Computed properties of RbCdInF6 (P312)

This crystal was derived from RbCdInCl6 (P312) by replacing Cl by F.

The geometry is from r2SCAN (our DFT code, 500 eV cutoff) under symmetry constraints. Single-point runs followed with the hybrid HSE06 (VASP) and the hybrid PBEsol0+SOC (our DFT code). Values from PBEsol (our DFT code) follow a separate relaxation.

Computing times, on virtual CPUs of a shared AMD EPYC server
Method | k-points | One run
r2SCAN (our DFT code) | 6×6×5 | 48 s on 1 CPU
PBEsol (our DFT code) | 6×6×5 | 35 s on 1 CPU
r2SCAN+D3(BJ)-ATM (our DFT code) | 6×6×5 | 35 s on 1 CPU
HSE06 (VASP) | 3×3×3 | not given
PBEsol0+SOC (our DFT code) | 3×3×3 | 2.8 min on 2 CPUs
HSE06+BSE (VASP) | 5×5×4 | not given
One run is the wall time to compute the 9-atom cell from scratch, at fixed geometry with those k-points, plus any analysis of its bands, orbitals and charges, which differs between methods. The time of a method with +BSE in its name includes its semilocal bands and screening, but not the run whose gap it borrows.

PBEsol0 is a global hybrid on PBEsol.

{"space_group": "P312 (No. 149)", "abc_angstrom": [5.837, 5.837, 5.858], "angles": [90, 90, 120], "sites": [["F", "6l", 0.6324, 0.0192, 0.3037], ["Rb", "1a", 0, 0, 0], ["Cd", "1d", 0.3333, 0.6667, 0.5], ["In", "1f", 0.6667, 0.3333, 0.5]]}

Rb has 6 F at 2.83 Å; Cd has 6 F at 2.24 Å; In has 6 F at 2.09 Å.

At 0 K, r2SCAN finds no imaginary vibration at the zone centre.

Property | Method and value
Band gap (eV) | r2SCAN gives 5.11, HSE06 gives 6.48, PBEsol gives 4.33, PBEsol0+SOC gives 7.17
Formation energy (eV/atom) | r2SCAN gives −2.753, PBEsol gives −2.486
Volume per atom (Å³) | r2SCAN gives 19.20, PBEsol gives 19.19
Mean static permittivity | r2SCAN gives 5.1, PBEsol gives 5.4
Bulk modulus (GPa) | PBEsol gives 27
Harmonic-mean electron mass (m_e) | r2SCAN gives 0.616, PBEsol gives 0.621
Mean electronic permittivity | r2SCAN gives 1.99, PBEsol gives 2.10
Shear modulus (GPa) | PBEsol gives 11
Debye temperature from elasticity (K) | PBEsol gives 202
Highest TO phonon at Γ (cm⁻¹) | r2SCAN gives 473, PBEsol gives 457

In r2SCAN the gap is nearly direct; the valence edge is mainly F p; the conduction edge is mainly Rb s and Cd s. Excitons were added by the Bethe-Salpeter equation (HSE06+BSE, in VASP), on PBEsol bands moved rigidly to the gap of HSE06. In tests, such excitons' binding energies lay up to 35% above those of published calculations. The ions are held still. In a polar crystal their screening weakens the real binding, at times severalfold if it is well under 1 eV. The equation's k-mesh and limited bands can put its refractive index 5% off, or 10% near the absorption edge. HSE06's gap is often 1 to 3 eV too narrow in a wide-gap crystal, and about 1 eV in a thin film, which puts the excitons too low by as much, and an index up to 15% too high. In HSE06+BSE, the lowest direct exciton's binding energy is 1.94 eV, the lowest bright exciton's energy is 4.58 eV and the mean refractive index at 589 nm is 1.50. The binding energy counts from the smallest direct gap, and that exciton is bright.